Cs2SeS2 (Cmc21)

The starting structure is a calculated one, made by putting other elements into a structure from the Materials Project or the Crystallography Open Database and relaxing it with the learned potential PET-OMat.

The geometry is from HSE06 (VASP, 450 eV cutoff) under symmetry constraints. Values from r2SCAN (VASP) and the machine-learned potential SevenNet-0 follow a separate relaxation.

Computing times, on virtual CPUs of a shared AMD EPYC server
Method | k-points | One run
HSE06 (VASP) | 3×3×2 | not given
r2SCAN (VASP) | 4×4×3 | not given
rSCAN (GPAW) | 4×4×3 | 4.5 min on 2 CPUs
M06-2X (VASP) | 2×2×2 | not given
SevenNet-0 | n/a | under 1 s on 1 CPU
One run is the wall time to compute the 10-atom cell from scratch, at fixed geometry with those k-points, plus any analysis of its bands, orbitals and charges, which differs between methods. Semilocal runs correct the energies, forces and stresses of HSE06 (VASP) for a coarse k-mesh, and a single run's time leaves them out.

The formation energy's elemental references include the S8 molecule. The HSE06 k-mesh is coarse, which can put its gap about 0.05 eV off.

The crystal is orthorhombic (Cmc21). Its primitive cell in POSCAR format:
Cs2SeS2
1.0
0 5.5769 -3.9425
0 -5.5769 -3.9425
-8.3415 0 0
S Se Cs
4 2 4
Direct
0.8849 0.5599 0.335
0.1151 0.4401 0.835
0.4401 0.1151 0.335
0.5599 0.8849 0.835
0.7092 0.2908 0.1856
0.2908 0.7092 0.6856
0.9276 0.0724 0.5009
0.0724 0.9276 0.0009
0.6044 0.3956 0.7161
0.3956 0.6044 0.2161

At 0 K, SevenNet-0 finds no imaginary vibration in a supercell of 80 atoms.

Band gap (eV): HSE06 gives 2.23, r2SCAN gives 1.45
Formation energy (eV/atom): HSE06 gives −0.896, r2SCAN gives −1.001, SevenNet-0 gives −0.851
Volume per atom (Å³): HSE06 gives 36.68, r2SCAN gives 35.80, SevenNet-0 gives 38.03
Bulk modulus (GPa): SevenNet-0 gives 9

In HSE06 the gap is nearly direct. SOGGA11 in the program VASP disagrees on the volume per atom, giving 52.46 Å³. M06-2X typically makes a semiconductor's gap 2.3 eV too wide. The hybrid M06-2X in the program VASP disagrees on the band gap, giving 4.42 eV.